Relaxed structures: Be3ZnS3Se

In Be3ZnS3Se, every Zn atom was replaced by Cd or Hg. Each began in the structure of Be3ZnS3Se, and the atoms and the lattice relaxed within its symmetry.

Be3ZnS3Se (R3m), relaxed in r2SCAN (our DFT code):
{"group": "R3m", "cell": {"a": 3.581, "c": 35.465}, "sites": [["Be", "3a", 0, 0, 0.2455], ["Be", "3a", 0, 0, 0.5006], ["Be", "3a", 0, 0, 0.7562], ["S", "3a", 0, 0, 0.1862], ["S", "3a", 0, 0, 0.4413], ["S", "3a", 0, 0, 0.9309], ["Se", "3a", 0, 0, 0.6936], ["Zn", "3a", 0, 0, 0.9957]]}

Be3ZnS3Se (R3m), relaxed in LDA (VASP):
{"group": "R3m", "cell": {"a": 3.531, "c": 34.979}, "sites": [["Be", "3a", 0, 0, 0.2436], ["Be", "3a", 0, 0, 0.4992], ["Be", "3a", 0, 0, 0.7544], ["S", "3a", 0, 0, 0.0693], ["S", "3a", 0, 0, 0.5587], ["S", "3a", 0, 0, 0.8139], ["Se", "3a", 0, 0, 0.3063], ["Zn", "3a", 0, 0, 0.0046]]}

Be3ZnS3Se (R3m), relaxed in BEEF-vdW (VASP):
{"group": "R3m", "cell": {"a": 3.601, "c": 35.78}, "sites": [["Be", "3a", 0, 0, 0.245], ["Be", "3a", 0, 0, 0.5006], ["Be", "3a", 0, 0, 0.7567], ["S", "3a", 0, 0, 0.1861], ["S", "3a", 0, 0, 0.4417], ["S", "3a", 0, 0, 0.9302], ["Se", "3a", 0, 0, 0.6943], ["Zn", "3a", 0, 0, 0.9954]]}

Be3CdS3Se (R3m), relaxed in r2SCAN (our DFT code):
{"group": "R3m", "cell": {"a": 3.619, "c": 36.987}, "sites": [["Be", "3a", 0, 0, 0.2417], ["Be", "3a", 0, 0, 0.5003], ["Be", "3a", 0, 0, 0.7594], ["Cd", "3a", 0, 0, 0.9936], ["S", "3a", 0, 0, 0.1852], ["S", "3a", 0, 0, 0.4438], ["S", "3a", 0, 0, 0.9263], ["Se", "3a", 0, 0, 0.6998]]}

Be3CdS3Se (R3m), relaxed in LDA (VASP):
{"group": "R3m", "cell": {"a": 3.564, "c": 36.475}, "sites": [["Be", "3a", 0, 0, 0.2419], ["Be", "3a", 0, 0, 0.5005], ["Be", "3a", 0, 0, 0.7596], ["Cd", "3a", 0, 0, 0.9932], ["S", "3a", 0, 0, 0.1851], ["S", "3a", 0, 0, 0.4437], ["S", "3a", 0, 0, 0.9261], ["Se", "3a", 0, 0, 0.6999]]}

Be3CdS3Se (R3m), relaxed in BEEF-vdW (VASP):
{"group": "R3m", "cell": {"a": 3.636, "c": 37.342}, "sites": [["Be", "3a", 0, 0, 0.24], ["Be", "3a", 0, 0, 0.4997], ["Be", "3a", 0, 0, 0.7588], ["Cd", "3a", 0, 0, 0.0066], ["S", "3a", 0, 0, 0.0745], ["S", "3a", 0, 0, 0.5559], ["S", "3a", 0, 0, 0.815], ["Se", "3a", 0, 0, 0.2995]]}

Be3HgS3Se (R3m), relaxed in PBEsol (our DFT code):
{"group": "R3m", "cell": {"a": 3.583, "c": 36.964}, "sites": [["Be", "3a", 0, 0, 0.2399], ["Be", "3a", 0, 0, 0.4994], ["Be", "3a", 0, 0, 0.7583], ["Hg", "3a", 0, 0, 0.0083], ["S", "3a", 0, 0, 0.0743], ["S", "3a", 0, 0, 0.5557], ["S", "3a", 0, 0, 0.8147], ["Se", "3a", 0, 0, 0.2994]]}

Be3HgS3Se (R3m), relaxed in LDA (VASP):
{"group": "R3m", "cell": {"a": 3.558, "c": 36.753}, "sites": [["Be", "3a", 0, 0, 0.2416], ["Be", "3a", 0, 0, 0.5006], ["Be", "3a", 0, 0, 0.7602], ["Hg", "3a", 0, 0, 0.9916], ["S", "3a", 0, 0, 0.1853], ["S", "3a", 0, 0, 0.4444], ["S", "3a", 0, 0, 0.9255], ["Se", "3a", 0, 0, 0.7008]]}

Be3HgS3Se (R3m), relaxed in BEEF-vdW (VASP):
{"group": "R3m", "cell": {"a": 3.629, "c": 37.696}, "sites": [["Be", "3a", 0, 0, 0.2393], ["Be", "3a", 0, 0, 0.4996], ["Be", "3a", 0, 0, 0.7592], ["Hg", "3a", 0, 0, 0.0083], ["S", "3a", 0, 0, 0.0753], ["S", "3a", 0, 0, 0.5551], ["S", "3a", 0, 0, 0.8149], ["Se", "3a", 0, 0, 0.2984]]}

Be3CdS3Se (R3m), held on the lattice of Be3ZnS3Se, relaxed in r2SCAN (our DFT code):
{"group": "R3m", "cell": {"a": 3.581, "c": 35.465}, "sites": [["Be", "3a", 0, 0, 0.2421], ["Be", "3a", 0, 0, 0.5008], ["Be", "3a", 0, 0, 0.7602], ["Cd", "3a", 0, 0, 0.9934], ["S", "3a", 0, 0, 0.1847], ["S", "3a", 0, 0, 0.4434], ["S", "3a", 0, 0, 0.9254], ["Se", "3a", 0, 0, 0.7]]}

Be3CdS3Se (R3m), held on the lattice of Be3ZnS3Se, relaxed in LDA (VASP):
{"group": "R3m", "cell": {"a": 3.531, "c": 34.98}, "sites": [["Be", "3a", 0, 0, 0.2422], ["Be", "3a", 0, 0, 0.501], ["Be", "3a", 0, 0, 0.7605], ["Cd", "3a", 0, 0, 0.9931], ["S", "3a", 0, 0, 0.1845], ["S", "3a", 0, 0, 0.4434], ["S", "3a", 0, 0, 0.9251], ["Se", "3a", 0, 0, 0.7002]]}

Be3CdS3Se (R3m), held on the lattice of Be3ZnS3Se, relaxed in BEEF-vdW (VASP):
{"group": "R3m", "cell": {"a": 3.601, "c": 35.78}, "sites": [["Be", "3a", 0, 0, 0.2393], ["Be", "3a", 0, 0, 0.4992], ["Be", "3a", 0, 0, 0.7584], ["Cd", "3a", 0, 0, 0.0068], ["S", "3a", 0, 0, 0.0752], ["S", "3a", 0, 0, 0.5562], ["S", "3a", 0, 0, 0.8155], ["Se", "3a", 0, 0, 0.2994]]}
